Relaxed structures: LiNb3O8

In LiNb3O8, one Li atom in 4 was replaced by Na, Mg or Pb. All runs used one cell of 48 atoms, in which the atoms and the lattice relaxed.

LiNb3O8 (Cm), relaxed in PBEsol:
{"group": "Cm", "cell": {"a": 12.957, "b": 3.834, "c": 6.708, "beta": 107.59}, "sites": [["Li", "2a", 0.4998, 0.5, 0.0012], ["Nb", "2a", 0.082, 0, 0.5652], ["Nb", "2a", 0.2828, 0, 0.0111], ["Nb", "2a", 0.3839, 0, 0.6093], ["O", "2a", 0.0441, 0.5, 0.5939], ["O", "2a", 0.0492, 0, 0.294], ["O", "2a", 0.1341, 0, 0.9107], ["O", "2a", 0.2378, 0, 0.635], ["O", "2a", 0.304, 0.5, 0.9895], ["O", "2a", 0.3177, 0, 0.3049], ["O", "2a", 0.4211, 0.5, 0.6032], ["O", "2a", 0.4237, 0, 0.9048]]}

Na substituting for Li in LiNb3O8 (Cm), 1 in 4, relaxed in r2SCAN:
48
Lattice="0 7.6681 0 2.0491 -3.834 -6.4684 -13.0435 0 -0.048" pbc="T T T"
Na -10.911 0 -6.502
O -8.524 0 -6.453
O -2.011 -1.921 -6.437
O -2.011 1.921 -6.437
O -8.261 3.834 -6.419
O 0.078 3.834 -5.96
O -6.385 -1.826 -5.9
O -0.019 0 -5.885
O -6.385 1.826 -5.9
O -3.748 3.834 -5.885
O -10.116 -2.079 -5.829
O -3.689 0 -5.839
O -10.116 2.079 -5.829
O -1.825 3.834 -4.218
O -8.294 -1.877 -4.098
O -8.294 1.877 -4.098
O -10.751 0 -4.01
O -1.821 0 -4.022
Nb -3.74 3.834 -4.003
Nb -10.239 -1.928 -3.947
O -4.25 -1.92 -3.914
O 0.667 -1.908 -3.89
Nb -3.744 0 -3.947
Nb -10.239 1.928 -3.947
O -4.25 1.92 -3.914
O 0.667 1.908 -3.89
O -5.892 3.834 -3.899
O -5.869 0 -3.796
O -10.789 3.834 -3.833
Nb 0.092 3.834 -3.761
Nb 0.082 0 -3.675
Nb -6.419 -1.919 -3.639
Nb -6.419 1.919 -3.639
O -0.243 3.834 -2.074
O -3.587 0 -1.976
O -10.027 1.908 -1.991
O -3.554 3.834 -2.014
O -10.027 5.76 -1.991
O 0.037 0 -1.937
O -6.539 1.968 -1.91
O -6.539 5.7 -1.91
Nb -3.719 0 -0.112
Li -0.034 0 -0.055
Nb -10.131 1.92 -0.099
Nb -3.738 3.834 -0.15
Nb -10.131 5.748 -0.099
Li -6.521 1.94 -0.027
Li -6.521 5.728 -0.027

Na substituting for Li in LiNb3O8 (Cm), 1 in 4, relaxed in PBEsol:
48
Lattice="0 7.6655 0 2.0228 -3.8327 -6.4341 -13.0217 0 -0.0938" pbc="T T T"
O -8.519 0 -6.457
O -2.023 -1.919 -6.421
O -2.023 1.919 -6.421
O -8.254 3.833 -6.429
O -6.386 -1.826 -5.891
O -0.032 0 -5.857
O -6.386 1.826 -5.891
O -3.749 3.833 -5.878
O 0.054 3.833 -5.929
O -10.104 -2.082 -5.841
O -3.694 0 -5.832
O -10.104 2.082 -5.841
O -1.842 3.833 -4.215
O -8.296 -1.874 -4.119
O -8.296 1.874 -4.119
O -10.749 0 -4.024
O -1.835 0 -4.024
Nb -3.754 3.833 -3.981
Nb -10.246 -1.925 -3.949
O -4.258 -1.919 -3.911
O 0.657 -1.907 -3.875
Nb -3.762 0 -3.928
Nb -10.246 1.925 -3.949
O -4.258 1.919 -3.911
O 0.657 1.907 -3.875
O -5.893 3.833 -3.908
O -5.87 0 -3.807
O -10.789 3.833 -3.85
Nb 0.083 3.833 -3.767
Nb -6.42 -1.919 -3.664
Nb 0.068 0 -3.679
Nb -6.42 1.919 -3.664
O -0.294 3.833 -2.083
O -3.592 0 -1.978
O -10.019 1.91 -2.013
O -3.563 3.833 -2.014
O -10.019 5.755 -2.013
O 0.006 0 -1.936
O -6.547 1.963 -1.931
O -6.547 5.702 -1.931
Nb -3.728 0 -0.105
Li -0.024 0 -0.056
Nb -10.117 1.919 -0.112
Na -12.928 3.833 -0.098
Nb -3.738 3.833 -0.142
Nb -10.117 5.746 -0.112
Li -6.498 1.939 -0.049
Li -6.498 5.727 -0.049

Mg substituting for Li in LiNb3O8 (Cm), 1 in 4, spin-polarized, relaxed in r2SCAN:
48
Lattice="0 7.6849 0 2.0511 -3.8425 -6.4218 -12.9805 0 -0.0236" pbc="T T T"
Li -4.468 -1.891 -6.428
O -1.872 -1.918 -6.355
Mg -10.782 0 -6.393
Li -4.468 1.891 -6.428
O -1.872 1.918 -6.355
Li -10.907 3.842 -6.442
O -8.421 3.842 -6.365
O -6.401 -1.865 -5.87
O 0.197 0 -5.896
O -6.401 1.865 -5.87
O -10.181 -1.91 -5.848
O -3.623 0 -5.831
O -10.181 1.91 -5.848
O -3.631 3.842 -5.84
O 0.141 3.842 -5.839
O -8.28 -1.919 -4.119
O -1.752 0 -4.093
O -8.28 1.919 -4.119
O -1.775 3.842 -4.07
O -10.692 0 -3.99
Nb -3.725 3.842 -3.957
Nb -10.208 -1.934 -3.878
O -4.29 -1.919 -3.905
Nb -3.707 0 -3.945
Nb -10.208 1.934 -3.878
O -4.29 1.919 -3.905
O -10.673 3.842 -3.889
O 0.683 -1.926 -3.801
O -5.863 0 -3.787
O 0.683 1.926 -3.801
O -5.876 3.842 -3.839
Nb 0.082 3.842 -3.658
Nb -6.389 -1.919 -3.605
Nb 0.096 0 -3.61
Nb -6.389 1.919 -3.605
O -3.479 0 -1.965
O -10.006 1.876 -1.965
O -3.51 3.842 -1.964
O -10.006 5.809 -1.965
O 0.017 0 -1.877
O -6.561 1.939 -1.88
O -0.01 3.842 -1.894
O -6.561 5.745 -1.88
Nb -3.63 0 -0.102
Nb -10.166 1.91 -0.066
Nb -3.616 3.842 -0.106
Nb -10.166 5.775 -0.066
O -10.613 3.842 -0.04

Mg substituting for Li in LiNb3O8 (Cm), 1 in 4, spin-polarized, relaxed in PBEsol:
48
Lattice="0 7.6854 0 2.0327 -3.8427 -6.3954 -12.9455 0 -0.0496" pbc="T T T"
Mg -10.754 0 -6.391
Li -10.862 3.843 -6.437
O -8.404 3.843 -6.379
O -1.875 -1.918 -6.344
O -1.875 1.918 -6.344
O -10.156 -1.912 -5.853
O 0.183 0 -5.87
O -10.156 1.912 -5.853
O -6.391 -1.867 -5.844
O -3.615 0 -5.819
O -6.391 1.867 -5.844
O -3.625 3.843 -5.826
O 0.132 3.843 -5.817
O -8.27 -1.925 -4.117
O -1.76 0 -4.089
O -8.27 1.925 -4.117
O -1.783 3.843 -4.069
O -10.677 0 -3.995
Nb -10.199 -1.933 -3.863
O -4.269 -1.92 -3.896
Nb -3.713 0 -3.924
Nb -10.199 1.933 -3.863
O -4.269 1.92 -3.896
O -10.663 3.843 -3.899
Nb -3.73 3.843 -3.936
O 0.663 -1.927 -3.797
O -5.839 0 -3.791
O 0.663 1.927 -3.797
O -5.852 3.843 -3.839
Nb 0.082 3.843 -3.663
Nb -6.377 -1.919 -3.63
Nb 0.094 0 -3.612
Nb -6.377 1.919 -3.63
O -3.474 0 -1.967
O -9.998 1.884 -1.971
O -3.5 3.843 -1.966
O -9.998 5.802 -1.971
O 0.002 0 -1.877
O -6.553 1.936 -1.899
O -0.022 3.843 -1.896
O -6.553 5.75 -1.899
Nb -3.628 0 -0.094
Nb -10.154 1.911 -0.062
O -10.57 3.843 -0.069
Nb -3.614 3.843 -0.099
Nb -10.154 5.775 -0.062
Li -6.505 1.95 -0.027
Li -6.505 5.735 -0.027

Pb substituting for Li in LiNb3O8 (Cm), 1 in 4, spin-polarized, relaxed in r2SCAN:
48
Lattice="0 7.6878 0 1.9951 -3.8439 -6.5192 -13.1138 0 -0.1793" pbc="T T T"
O -8.524 0 -6.662
Nb -8.138 -1.932 -6.63
Li -4.58 -1.918 -6.594
O -2.133 -1.925 -6.567
Nb -8.138 1.932 -6.63
Li -4.58 1.918 -6.594
O -2.133 1.925 -6.567
O -0.039 3.844 -6.069
O -10.13 -2.098 -5.969
O -6.448 -1.845 -5.966
O -6.448 1.845 -5.966
O -10.13 2.098 -5.969
O -3.875 3.844 -6
O -3.76 0 -5.912
O -0.2 0 -5.941
O -1.918 3.844 -4.397
O -8.359 -1.896 -4.226
O -8.359 1.896 -4.226
O -10.789 0 -4.12
Nb -3.784 3.844 -4.091
Nb -10.3 -1.933 -3.96
O -4.349 -1.931 -3.981
O 0.709 -1.904 -3.978
Nb -3.79 0 -3.988
O -1.888 0 -3.974
Nb -10.3 1.933 -3.96
O -4.349 1.931 -3.981
O 0.709 1.904 -3.978
O -10.872 3.844 -3.973
O -5.984 3.844 -3.961
Nb 0.09 3.844 -4.033
O -5.954 0 -3.858
Nb -6.473 -1.927 -3.695
Nb 0.035 0 -3.702
Nb -6.473 1.927 -3.695
O -0.501 3.844 -2.364
O -10.104 1.932 -2.08
O -3.648 3.844 -2.079
O -10.104 5.756 -2.08
O -3.744 0 -2.013
O 0.069 0 -1.959
O -6.643 1.978 -1.967
O -6.643 5.71 -1.967
Li -12.886 0 -0.241
O -10.278 0 -0.162
Nb -3.851 0 -0.157
Nb -3.868 3.844 -0.231
Pb 0.037 3.844 -0.186

Pb substituting for Li in LiNb3O8 (Cm), 1 in 4, spin-polarized, relaxed in PBEsol:
48
Lattice="0 7.6877 0 1.98 -3.8438 -6.4873 -13.0732 0 -0.1963" pbc="T T T"
Nb -8.132 -1.934 -6.599
Li -4.57 -1.914 -6.578
Nb -8.132 1.934 -6.599
Li -4.57 1.914 -6.578
O -2.12 -1.922 -6.538
O -2.12 1.922 -6.538
O -10.115 -2.098 -5.967
O -10.115 2.098 -5.967
O -3.863 3.844 -5.984
O -0.056 3.844 -6.018
O -6.43 -1.845 -5.94
O -3.751 0 -5.898
O -0.183 0 -5.906
O -6.43 1.845 -5.94
O -1.923 3.844 -4.37
O -8.344 -1.893 -4.225
O -8.344 1.893 -4.225
O -10.778 0 -4.124
Nb -3.782 3.844 -4.053
Nb -10.283 -1.931 -3.951
O -4.326 -1.929 -3.97
O 0.692 -1.906 -3.953
Nb -3.791 0 -3.963
O -1.883 0 -3.977
Nb -10.283 1.931 -3.951
O -4.326 1.929 -3.97
O 0.692 1.906 -3.953
O -10.85 3.844 -3.966
O -5.958 3.844 -3.96
Nb 0.097 3.844 -4.011
O -5.927 0 -3.86
Nb -6.453 -1.927 -3.716
Nb 0.038 0 -3.701
Nb -6.453 1.927 -3.716
O -0.533 3.844 -2.352
O -10.084 1.921 -2.08
O -3.649 3.844 -2.07
O -10.084 5.767 -2.08
O -3.729 0 -2.009
O 0.044 0 -1.955
O -6.625 1.972 -1.983
O -6.625 5.716 -1.983
Pb -13.012 3.844 -0.383
Li -12.844 0 -0.257
O -10.24 0 -0.165
O -10.475 3.844 -0.161
Nb -3.852 3.844 -0.211
Nb -3.862 0 -0.142
